Crystal record: VCr2B4 (Immm)

The starting structure is a calculated one from the Alexandria database (agm005968652).

We optimised the atoms and lattice with plane-wave r2SCAN in VASP, keeping the symmetry. For comparison we relaxed it with PBEsol (VASP) and the machine-learned potential MACE-MPA-0.

Computing times, on virtual CPUs of a shared Intel Xeon server
Method | k-points | One run
r2SCAN (VASP) | 13×13×13 | not given
r2SCAN (GPAW) | 13×13×13 | 20 min on 8 CPUs
PBEsol (VASP) | 13×13×13 | not given
SCAN (VASP) | 13×13×13 | not given
MN12-L (VASP) | 13×13×13 | not given
RPA@PBEsol (VASP) | n/a | not given
MACE-MPA-0 | n/a | under 1 s on 1 CPU
One run is the wall time to compute the 7-atom cell from scratch, at fixed geometry with those k-points, plus any analysis of its bands, orbitals and charges, which differs between methods. The RPA's time for a cell covers about twenty starts of its program, on the primitive cell and several k-meshes, which count as one run.

The properties listed below are for a state with no moment on Cr. The density of states is a broadened average over interpolated bands, and can be 20% or more from the value at the Fermi level itself.

data_VCr2B4
_symmetry_space_group_name_H-M 'Immm'
_symmetry_Int_Tables_number 71
_cell_length_a 2.94
_cell_length_b 2.94
_cell_length_c 12.996
_cell_angle_alpha 90
_cell_angle_beta 90
_cell_angle_gamma 90
loop_
_atom_site_label
_atom_site_fract_x
_atom_site_fract_y
_atom_site_fract_z
B1 0 0 0.4332
B2 0.5 0 0.1395
V1 0 0 0
Cr1 0 0.5 0.1874

At 0 K, MACE-MPA-0 finds no imaginary vibration in a supercell of 28 atoms. The RPA's numerical error is about 5 meV per atom in a crystal with a clear gap and 15 in one without (40 in a magnetic metal), or at times three times that, so it doesn't resolve smaller differences. Its formation energies count from magnetic elements whose own energies can be 0.1 to 0.2 eV per atom off. In RPA@PBEsol (VASP), at the r2SCAN geometry and so with some strain energy, this crystal's formation energy from the elements is −0.594 eV/atom.

Property | Method and value
Formation energy (eV/atom) | r2SCAN gives −0.548, PBEsol gives −0.670, MACE-MPA-0 gives −0.631
Volume per atom (Å³) | r2SCAN gives 8.02, PBEsol gives 7.93, MACE-MPA-0 gives 8.13
Bulk modulus (GPa) | MACE-MPA-0 gives 316
Density of states at E_F (states/eV per atom) | r2SCAN gives 0.57, PBEsol gives 0.60

It has no band gap in r2SCAN, and the states at the Fermi level are mainly Cr d and V d.